Relaxed structures from a DFT study of Pd on Si's site in Si3N4 (P31c)

They can include metastable forms and reference structures, such as a clean host or a free molecule. Learned potentials proposed many of the starting structures, and made any amorphous part.

A periodic cell (N48PdSi35, charge -1, net moment 3 μB), relaxed in DD-RSH-CAM:
84
Lattice="3.8763 -6.7139 5.6197 -7.7525 0 5.6197 -3.8763 -6.7139 -5.6197" pbc="T T T"
N -3.852 -6.746 -3.988
N -2.699 -8.887 -2.62
N -6.331 -6.693 -2.588
N -2.554 -4.629 -2.595
N -5.038 -9.342 -1.295
N -8.785 -6.402 -1.265
N -1.014 -6.384 -1.264
N -1.145 -2.635 -1.27
Si -3.57 -8.403 -1.18
N -3.887 -6.682 -1.208
Si -5.512 -6.124 -1.162
Si -2.55 -5.591 -1.16
N -5.634 -4.396 -1.189
Pd -1.255 -10.113 -0.043
Si -6.165 -9.598 -0.002
Si -7.969 -7.266 0.007
Si -0.195 -7.215 0.014
Si -5.226 -3.262 0.03
Si -2.303 -2.886 0.005
N -2.739 -8.703 0.222
N -6.322 -6.758 0.22
N -2.685 -4.569 0.217
N -5.576 -9.028 1.545
N -8.768 -7.029 1.543
N -1.04 -7.014 1.526
N -1.685 -2.317 1.533
Si -10.298 -7.861 1.637
Si -2.575 -7.825 1.627
N -5.019 -4.072 1.551
Si -1.619 -0.576 1.641
Si 0.334 -11.759 1.688
Si -5.502 -7.291 1.652
N -3.891 -6.686 1.677
Si -3.562 -5.005 1.651
N -1.118 -10.928 1.783
N -0.032 -4.51 2.436
N -3.874 -11.19 2.524
N -7.723 -4.482 2.507
Si 1.535 -3.863 2.729
Si -4.092 -12.869 2.824
Si -5.215 -10.158 2.815
Si -7.969 -6.162 2.825
Si -0.227 -6.193 2.804
Si -6.165 -3.824 2.808
Si -1.343 -3.453 2.8
Si -9.065 -3.448 2.811
Si -2.312 -10.537 2.879
N -6.494 -11.323 3.024
N -2.666 -8.84 3.029
N 1.366 -6.845 3.006
N -6.321 -6.677 3.034
N -2.623 -4.603 3.03
N -6.549 -2.144 3.017
N 2.154 -4.608 4.09
N -4.978 -9.363 4.347
N -5.536 -4.389 4.323
Si -3.539 -8.407 4.45
N -1.021 -6.405 4.351
Si 2.232 -6.242 4.379
Si -6.458 -12.313 4.452
N -3.866 -6.709 4.467
Si -5.491 -6.12 4.455
Si -2.55 -5.586 4.454
Si -7.421 -1.721 4.452
N -7.563 -8.802 5.234
N 0.001 -8.954 5.329
N -3.856 -2.228 5.304
Si -6.129 -9.6 5.618
Si -0.218 -7.268 5.629
Si -5.193 -3.267 5.591
N -6.587 -11.281 5.833
N -2.604 -8.792 5.842
N 1.437 -6.775 5.82
N -2.672 -4.568 5.835
N -6.469 -2.116 5.817
N -6.304 -6.651 5.865
N -5.494 -9.047 7.138
N -5.031 -4.083 7.099
Si -5.501 -7.31 7.244
N -1.021 -7.01 7.163
Si -2.557 -7.819 7.269
N -3.877 -6.704 7.279
Si -3.572 -5 7.264
N -3.868 -6.755 10.066

A periodic cell (N48PdSi35, charge -1, net moment 3 μB), relaxed in HSE06:
84
Lattice="3.8763 -6.7139 5.6197 -7.7525 0 5.6197 -3.8763 -6.7139 -5.6197" pbc="T T T"
N -3.85 -6.744 -3.987
N -2.693 -8.885 -2.619
N -6.337 -6.699 -2.582
N -2.559 -4.623 -2.589
N -5.037 -9.341 -1.3
N -8.785 -6.402 -1.264
N -1.016 -6.382 -1.267
N -1.143 -2.635 -1.273
Si -3.565 -8.409 -1.179
N -3.886 -6.688 -1.205
Si -5.511 -6.125 -1.16
Si -2.552 -5.591 -1.157
N -5.639 -4.397 -1.191
Pd -1.25 -10.125 -0.046
Si -6.161 -9.596 -0.005
Si -7.966 -7.264 0.004
Si -0.2 -7.216 0.012
Si -5.229 -3.263 0.027
Si -2.301 -2.886 0.002
N -2.742 -8.717 0.229
N -6.322 -6.749 0.225
N -2.677 -4.571 0.222
N -5.576 -9.028 1.544
N -8.768 -7.031 1.54
N -1.039 -7.013 1.528
N -5.014 -4.072 1.548
N -1.687 -2.31 1.53
Si -10.297 -7.862 1.638
Si -2.57 -7.831 1.629
Si -1.619 -0.571 1.646
Si 0.336 -11.756 1.687
Si -5.501 -7.293 1.654
N -3.887 -6.69 1.682
Si -3.559 -5.007 1.654
N -1.118 -10.926 1.788
N -0.035 -4.508 2.421
N -3.875 -11.19 2.512
N -7.723 -4.484 2.493
Si 1.534 -3.86 2.723
Si -4.097 -12.869 2.821
Si -5.218 -10.157 2.814
Si -7.968 -6.165 2.821
Si -0.224 -6.192 2.804
Si -6.164 -3.824 2.803
Si -9.065 -3.446 2.807
Si -1.346 -3.45 2.794
Si -2.315 -10.531 2.877
N -6.503 -11.315 3.028
N -2.656 -8.833 3.039
N 1.365 -6.855 3.015
N -6.322 -6.688 3.04
N -2.629 -4.598 3.036
N -6.54 -2.142 3.023
N 2.152 -4.609 4.084
N -4.975 -9.364 4.347
N -1.023 -6.4 4.349
N -5.538 -4.393 4.317
Si 2.231 -6.243 4.387
Si -6.456 -12.31 4.452
Si -3.538 -8.406 4.455
N -3.867 -6.708 4.473
Si -5.494 -6.123 4.459
Si -2.552 -5.583 4.46
Si -7.42 -1.722 4.454
N -7.564 -8.801 5.216
N 0 -8.953 5.317
N -3.854 -2.227 5.29
Si -6.131 -9.604 5.613
Si -0.219 -7.265 5.625
Si -5.193 -3.267 5.582
N -6.564 -11.289 5.841
N 1.433 -6.765 5.829
N -2.664 -4.568 5.843
N -6.473 -2.122 5.822
N -2.61 -8.796 5.85
N -6.312 -6.643 5.872
N -5.494 -9.046 7.133
N -5.032 -4.08 7.093
Si -5.504 -7.31 7.246
N -1.023 -7.01 7.16
Si -2.558 -7.818 7.274
N -3.879 -6.703 7.283
Si -3.575 -4.998 7.267
N -3.867 -6.754 10.073

A periodic cell (N48PdSi35, charge -3, net moment 1 μB), relaxed in HSE06:
84
Lattice="3.8763 -6.7139 5.6197 -7.7525 0 5.6197 -3.8763 -6.7139 -5.6197" pbc="T T T"
N -3.846 -6.741 -4.022
N -2.707 -8.85 -2.647
N -6.356 -6.713 -2.582
N -2.537 -4.636 -2.604
N -5.032 -9.316 -1.289
N -8.784 -6.402 -1.272
N -1.029 -6.389 -1.258
N -1.139 -2.654 -1.279
Si -3.548 -8.378 -1.176
N -3.911 -6.641 -1.249
Si -5.524 -6.092 -1.177
Si -2.559 -5.585 -1.169
N -5.71 -4.373 -1.146
Pd -1.755 -10.194 -0.12
Si -6.157 -9.586 -0.002
Si -7.959 -7.253 -0.009
Si -0.252 -7.314 0.015
Si -5.25 -3.244 0.034
Si -2.301 -2.879 0.001
N -6.318 -6.739 0.223
N -2.677 -4.561 0.223
N -2.839 -8.515 0.279
N -8.76 -7.038 1.53
N -1.673 -2.307 1.529
N -5.595 -9.015 1.554
Si -10.303 -7.851 1.61
N -1.047 -6.966 1.554
N -5.007 -4.03 1.561
Si -1.612 -0.545 1.64
Si 0.309 -11.732 1.662
Si -2.581 -7.761 1.686
Si -5.503 -7.275 1.658
Si -3.557 -4.967 1.667
N -3.917 -6.622 1.755
N -1.111 -10.985 1.87
N -3.871 -11.164 2.522
N -7.717 -4.488 2.484
N 0.029 -4.492 2.518
Si -4.1 -12.844 2.821
Si -5.219 -10.145 2.826
Si -7.99 -6.167 2.832
Si -0.201 -6.184 2.823
Si -6.168 -3.827 2.803
Si 1.622 -3.828 2.801
Si -9.073 -3.455 2.783
Si -1.303 -3.434 2.814
Si -2.289 -10.505 2.861
N -6.464 -11.336 3.015
N 1.343 -6.922 3.038
N -6.343 -6.687 3.043
N -2.607 -4.572 3.043
N -6.538 -2.147 3.014
N -2.676 -8.806 3.066
N 2.489 -4.708 3.899
N -5.54 -4.395 4.317
N -5.035 -9.334 4.356
N -1.031 -6.395 4.36
Si 2.282 -6.257 4.36
Si -6.468 -12.303 4.465
Si -3.582 -8.406 4.475
N -3.883 -6.695 4.497
Si -5.522 -6.132 4.471
Si -2.559 -5.572 4.468
Si -7.413 -1.748 4.452
N -7.721 -8.898 5.247
N -0.006 -8.947 5.318
N -3.844 -2.214 5.256
Si -6.26 -9.608 5.606
Si -0.215 -7.256 5.625
Si -5.176 -3.256 5.569
N 1.438 -6.762 5.809
N -6.462 -2.133 5.807
N -6.506 -11.314 5.859
N -2.628 -8.778 5.861
N -6.349 -6.68 5.866
N -2.672 -4.56 5.851
N -5.513 -9.057 7.119
N -5.02 -4.035 7.073
Si -5.534 -7.331 7.246
N -1.029 -6.995 7.158
Si -2.57 -7.8 7.278
N -3.904 -6.697 7.291
Si -3.601 -4.982 7.298
N -3.832 -6.801 10.08

A periodic cell (N48PdSi35, charge -4), relaxed in HSE06:
84
Lattice="3.8763 -6.7139 5.6197 -7.7525 0 5.6197 -3.8763 -6.7139 -5.6197" pbc="T T T"
N -3.703 -6.846 -4.059
Si -5.449 -6.922 -3.961
N -2.651 -8.886 -2.605
N -2.604 -4.563 -2.616
N -6.439 -6.84 -2.494
N -1.58 -11.253 -1.459
N -5.01 -9.322 -1.294
N -3.918 -6.628 -1.27
N -8.831 -6.437 -1.25
N -1.037 -6.343 -1.281
N -5.657 -4.335 -1.258
N -1.15 -2.628 -1.281
Si -3.549 -8.354 -1.204
Si -5.545 -6.067 -1.21
Si -2.576 -5.543 -1.181
Si -6.126 -9.589 -0.008
Si -7.939 -7.266 -0.015
Si -0.245 -7.296 -0.016
Si -5.254 -3.246 -0.019
Si -2.291 -2.812 0.044
N -2.724 -8.54 0.178
N -6.311 -6.705 0.223
N -2.682 -4.526 0.21
Pd -1.618 -10.229 0.576
N -5.568 -9.011 1.549
N -8.706 -7.083 1.539
N -1.039 -6.965 1.532
N -5.029 -4.047 1.522
N -1.669 -2.228 1.532
Si 0.369 -11.849 1.642
Si -10.224 -7.947 1.622
Si -2.555 -7.82 1.638
Si -5.483 -7.262 1.645
Si -3.554 -4.968 1.643
N -3.887 -6.638 1.701
N -1.286 -11.781 1.9
N -7.742 -4.475 2.485
N 0.007 -4.467 2.485
N -3.916 -11.219 2.563
Si -2.3 -10.528 2.675
Si -5.215 -10.15 2.839
Si -7.971 -6.168 2.821
Si -0.219 -6.153 2.796
Si 1.611 -3.856 2.839
Si -6.177 -3.818 2.782
Si -9.091 -3.417 2.783
Si -1.323 -3.377 2.764
Si -4.127 -12.898 2.854
N -6.499 -11.321 3.029
N 1.362 -6.824 3.017
N -6.32 -6.663 3.032
N -2.615 -4.556 3.026
N -6.558 -2.139 3.011
N -2.738 -8.802 3.051
N -1.036 -6.386 4.342
N -5.525 -4.388 4.291
N -5.025 -9.35 4.366
Si 2.235 -6.157 4.379
Si -2.558 -5.565 4.441
Si -6.485 -12.297 4.471
Si -3.59 -8.404 4.462
N -3.882 -6.684 4.49
Si -5.513 -6.119 4.468
Si -7.429 -1.718 4.459
N -7.647 -8.832 5.167
N -0.018 -8.936 5.312
N -3.825 -2.234 5.283
Si -6.265 -9.585 5.598
Si -0.223 -7.252 5.619
Si -5.161 -3.287 5.573
N -2.64 -8.787 5.849
N 1.413 -6.774 5.775
N -2.66 -4.56 5.84
N -6.438 -2.164 5.785
N -6.495 -11.305 5.863
N -6.347 -6.612 5.868
N -5.528 -9.021 7.117
N -5.017 -4.065 7.102
Si -5.541 -7.289 7.235
N -1.05 -7.004 7.153
Si -2.58 -7.81 7.263
N -3.898 -6.693 7.277
Si -3.573 -4.99 7.277
N -3.877 -6.758 10.06

A periodic cell (N48PdSi35, charge -3, net moment 1 μB), relaxed in DD-RSH-CAM:
84
Lattice="3.8763 -6.7139 5.6197 -7.7525 0 5.6197 -3.8763 -6.7139 -5.6197" pbc="T T T"
N -3.848 -6.75 -4.02
N -2.719 -8.862 -2.646
N -6.353 -6.704 -2.591
N -2.519 -4.65 -2.61
N -5.038 -9.319 -1.293
N -3.915 -6.634 -1.26
N -8.784 -6.403 -1.271
N -1.025 -6.388 -1.254
N -1.141 -2.65 -1.277
Si -3.563 -8.366 -1.182
Si -5.525 -6.087 -1.181
Si -2.556 -5.586 -1.171
N -5.718 -4.372 -1.134
Pd -1.688 -10.173 -0.079
Si -6.159 -9.585 0.002
Si -7.96 -7.254 -0.004
Si -0.233 -7.305 0.013
Si -5.252 -3.244 0.041
Si -2.305 -2.88 0.001
N -6.315 -6.75 0.214
N -2.689 -4.559 0.217
N -2.853 -8.509 0.261
N -8.759 -7.037 1.535
N -1.047 -6.976 1.547
N -1.678 -2.312 1.53
N -5.594 -9.016 1.557
Si -10.302 -7.855 1.616
N -5.009 -4.032 1.565
Si -1.614 -0.557 1.634
Si 0.31 -11.741 1.668
Si -2.587 -7.77 1.666
Si -5.504 -7.274 1.655
N -3.917 -6.625 1.746
Si -3.56 -4.972 1.665
N -1.098 -10.991 1.909
N -3.87 -11.166 2.535
N -7.715 -4.484 2.502
N 0.018 -4.499 2.513
Si -4.099 -12.845 2.823
Si -5.216 -10.146 2.829
Si -7.989 -6.163 2.835
Si -0.208 -6.192 2.817
Si -6.167 -3.825 2.809
Si 1.609 -3.842 2.787
Si -9.071 -3.456 2.786
Si -1.307 -3.441 2.813
Si -2.29 -10.509 2.876
N -6.466 -11.338 3.012
N 1.343 -6.918 3.026
N -6.337 -6.671 3.037
N -2.605 -4.582 3.038
N -6.546 -2.147 3.01
N -2.687 -8.811 3.054
N 2.434 -4.699 3.918
N -5.538 -4.389 4.319
N -5.023 -9.343 4.358
N -1.029 -6.395 4.361
Si 2.272 -6.254 4.35
Si -7.415 -1.74 4.448
Si -6.471 -12.303 4.464
Si -3.578 -8.403 4.466
N -3.88 -6.694 4.491
Si -5.516 -6.127 4.47
Si -2.558 -5.574 4.465
N -7.68 -8.871 5.245
N -0.01 -8.949 5.336
N -3.846 -2.214 5.278
Si -6.248 -9.608 5.608
Si -0.216 -7.258 5.627
Si -5.179 -3.255 5.574
N 1.44 -6.78 5.802
N -2.679 -4.557 5.844
N -6.458 -2.123 5.802
N -6.523 -11.313 5.853
N -2.622 -8.769 5.854
N -6.334 -6.666 5.868
N -5.508 -9.059 7.121
N -5.024 -4.039 7.073
Si -5.531 -7.33 7.242
N -1.029 -6.996 7.161
Si -2.572 -7.798 7.275
N -3.901 -6.696 7.288
Si -3.6 -4.983 7.293
N -3.841 -6.796 10.071

A periodic cell (N48PdSi35, charge -4), relaxed in DD-RSH-CAM:
84
Lattice="3.8763 -6.7139 5.6197 -7.7525 0 5.6197 -3.8763 -6.7139 -5.6197" pbc="T T T"
N -3.705 -6.846 -4.058
Si -5.447 -6.914 -3.963
N -2.663 -8.889 -2.611
N -2.588 -4.575 -2.619
N -6.435 -6.821 -2.499
N -1.577 -11.263 -1.47
N -5.017 -9.319 -1.291
N -3.918 -6.625 -1.274
N -1.032 -6.348 -1.275
N -5.649 -4.33 -1.259
N -1.15 -2.627 -1.275
Si -3.555 -8.351 -1.207
N -8.827 -6.434 -1.248
Si -5.541 -6.062 -1.209
Si -2.571 -5.549 -1.181
Si -6.133 -9.588 -0.005
Si -7.942 -7.265 -0.008
Si -0.24 -7.297 -0.008
Si -5.25 -3.243 -0.017
Si -2.293 -2.816 0.047
N -2.729 -8.523 0.171
N -6.313 -6.711 0.217
N -2.69 -4.527 0.205
Pd -1.673 -10.232 0.586
N -8.71 -7.076 1.544
N -1.04 -6.969 1.537
N -5.033 -4.045 1.524
N -1.668 -2.24 1.536
Si 0.379 -11.857 1.644
N -5.57 -9.012 1.55
Si -10.227 -7.946 1.622
Si -2.562 -7.816 1.633
Si -5.486 -7.263 1.641
Si -3.559 -4.969 1.64
N -3.893 -6.635 1.698
N -1.269 -11.774 1.897
N -7.738 -4.475 2.498
N 0.005 -4.471 2.498
N -3.913 -11.217 2.566
Si -2.298 -10.532 2.669
Si -5.213 -10.152 2.84
Si -7.97 -6.166 2.828
Si -0.22 -6.156 2.8
Si 1.607 -3.858 2.839
Si -6.177 -3.817 2.788
Si -9.085 -3.42 2.791
Si -1.324 -3.384 2.772
Si -4.126 -12.891 2.855
N -6.493 -11.327 3.022
N -2.745 -8.807 3.04
N 1.363 -6.819 3.007
N -6.318 -6.656 3.028
N -2.613 -4.565 3.019
N -6.564 -2.14 3.005
N -1.035 -6.391 4.346
N -5.523 -4.384 4.297
N -5.022 -9.352 4.366
Si 2.236 -6.161 4.372
Si -2.557 -5.568 4.438
Si -6.484 -12.297 4.467
Si -3.588 -8.405 4.454
N -3.882 -6.686 4.484
Si -5.509 -6.116 4.464
Si -7.428 -1.716 4.456
N -7.641 -8.832 5.192
N -0.015 -8.934 5.324
N -3.828 -2.231 5.294
Si -6.259 -9.583 5.602
Si -0.217 -7.252 5.624
Si -5.162 -3.282 5.579
N -2.632 -8.78 5.839
N 1.419 -6.774 5.772
N -2.67 -4.558 5.831
N -6.435 -2.156 5.781
N -6.51 -11.301 5.858
N -6.339 -6.619 5.863
N -5.524 -9.026 7.124
N -5.019 -4.065 7.104
Si -5.537 -7.292 7.231
N -1.047 -7.002 7.156
Si -2.577 -7.81 7.258
N -3.896 -6.694 7.272
Si -3.576 -4.99 7.274
N -3.875 -6.758 10.056
